Relaxed structures: CaNiSi3

One point defect at a time was put into CaNiSi3: Si vacancy (5-fold site); Ca vacancy; Ni vacancy. The perfect cell has 25 atoms. Its lattice was held, and the atoms relaxed.

A neutral Si vacancy (5-fold site) in CaNiSi3 (I4mm), 25-atom cell, relaxed in r2SCAN:
{"group": "I4", "cell": {"a": 9.078, "c": 9.665}, "sites": [["Ca", "2a", 0, 0, 0.7959], ["Ca", "8c", 0.0982, 0.2944, 0.3032], ["Ni", "2a", 0, 0, 0.1352], ["Ni", "8c", 0.0971, 0.298, 0.6579], ["Si", "4b", 0, 0.5, 0.052], ["Si", "8c", 0.1001, 0.3014, 0.8918], ["Si", "8c", 0.1052, 0.7975, 0.05], ["Si", "8c", 0.1064, 0.7902, 0.5478]]}

A neutral Si vacancy (5-fold site) in CaNiSi3 (I4mm), 25-atom cell, relaxed in PBEsol:
{"group": "I4", "cell": {"a": 9.049, "c": 9.604}, "sites": [["Ca", "2a", 0, 0, 0.7993], ["Ca", "8c", 0.0993, 0.2968, 0.3022], ["Ni", "2a", 0, 0, 0.1419], ["Ni", "8c", 0.0973, 0.2975, 0.6578], ["Si", "4b", 0, 0.5, 0.0518], ["Si", "8c", 0.1021, 0.3013, 0.8916], ["Si", "8c", 0.1026, 0.7973, 0.5457], ["Si", "8c", 0.1032, 0.7977, 0.0509]]}

A neutral Si vacancy (5-fold site) in CaNiSi3 (I4mm), 25-atom cell, relaxed in r2SCAN+rVV10:
{"group": "I4", "cell": {"a": 9.055, "c": 9.649}, "sites": [["Ca", "2a", 0, 0, 0.797], ["Ca", "8c", 0.0984, 0.2948, 0.3027], ["Ni", "2a", 0, 0, 0.1371], ["Ni", "8c", 0.0971, 0.2978, 0.6581], ["Si", "4b", 0, 0.5, 0.052], ["Si", "8c", 0.1007, 0.3014, 0.8918], ["Si", "8c", 0.1046, 0.7974, 0.0503], ["Si", "8c", 0.1052, 0.7924, 0.5471]]}

A neutral Ca vacancy in CaNiSi3 (I4mm), 25-atom cell, relaxed in r2SCAN:
{"group": "I4", "cell": {"a": 9.078, "c": 9.665}, "sites": [["Ca", "8c", 0.0978, 0.2999, 0.9018], ["Ni", "2a", 0, 0, 0.762], ["Ni", "8c", 0.1041, 0.3037, 0.2548], ["Si", "2a", 0, 0, 0.9969], ["Si", "4b", 0, 0.5, 0.1461], ["Si", "8c", 0.097, 0.8026, 0.1562], ["Si", "8c", 0.0971, 0.8046, 0.6441], ["Si", "8c", 0.0976, 0.2903, 0.4873]]}

A neutral Ca vacancy in CaNiSi3 (I4mm), 25-atom cell, relaxed in PBEsol:
{"group": "I4", "cell": {"a": 9.049, "c": 9.604}, "sites": [["Ca", "8c", 0.0977, 0.2999, 0.9024], ["Ni", "2a", 0, 0, 0.7626], ["Ni", "8c", 0.1041, 0.3042, 0.2546], ["Si", "2a", 0, 0, 0.9968], ["Si", "4b", 0, 0.5, 0.1457], ["Si", "8c", 0.097, 0.8044, 0.6445], ["Si", "8c", 0.0979, 0.8011, 0.156], ["Si", "8c", 0.0982, 0.2905, 0.4866]]}

A neutral Ca vacancy in CaNiSi3 (I4mm), 25-atom cell, relaxed in r2SCAN+rVV10:
{"group": "I4", "cell": {"a": 9.055, "c": 9.649}, "sites": [["Ca", "8c", 0.0976, 0.2998, 0.9018], ["Ni", "2a", 0, 0, 0.7623], ["Ni", "8c", 0.1041, 0.3038, 0.2549], ["Si", "2a", 0, 0, 0.9968], ["Si", "4b", 0, 0.5, 0.146], ["Si", "8c", 0.0971, 0.8025, 0.1563], ["Si", "8c", 0.0971, 0.8046, 0.6442], ["Si", "8c", 0.0975, 0.29, 0.4869]]}

A neutral Ni vacancy in CaNiSi3 (I4mm), 25-atom cell, relaxed in r2SCAN:
{"group": "I4", "cell": {"a": 9.078, "c": 9.665}, "sites": [["Ca", "2a", 0, 0, 0.3869], ["Ca", "8c", 0.1007, 0.2964, 0.9012], ["Ni", "8c", 0.1069, 0.3033, 0.2562], ["Si", "2a", 0, 0, 0.0126], ["Si", "4b", 0, 0.5, 0.1481], ["Si", "8c", 0.0963, 0.3, 0.4901], ["Si", "8c", 0.0968, 0.809, 0.6463], ["Si", "8c", 0.1006, 0.792, 0.1502]]}

A neutral Ni vacancy in CaNiSi3 (I4mm), 25-atom cell, relaxed in PBEsol:
{"group": "I4", "cell": {"a": 9.049, "c": 9.604}, "sites": [["Ca", "2a", 0, 0, 0.3894], ["Ca", "8c", 0.1017, 0.2993, 0.9021], ["Ni", "8c", 0.107, 0.3022, 0.2555], ["Si", "2a", 0, 0, 0.0006], ["Si", "4b", 0, 0.5, 0.1485], ["Si", "8c", 0.0948, 0.8118, 0.6501], ["Si", "8c", 0.0974, 0.2993, 0.4897], ["Si", "8c", 0.0991, 0.7946, 0.1487]]}

A neutral Ni vacancy in CaNiSi3 (I4mm), 25-atom cell, relaxed in r2SCAN+rVV10:
{"group": "I4", "cell": {"a": 9.055, "c": 9.649}, "sites": [["Ca", "2a", 0, 0, 0.3873], ["Ca", "8c", 0.1009, 0.297, 0.9012], ["Ni", "8c", 0.107, 0.3031, 0.2563], ["Si", "2a", 0, 0, 0.0098], ["Si", "4b", 0, 0.5, 0.1482], ["Si", "8c", 0.0963, 0.8097, 0.6472], ["Si", "8c", 0.0966, 0.2998, 0.49], ["Si", "8c", 0.1002, 0.7927, 0.1499]]}
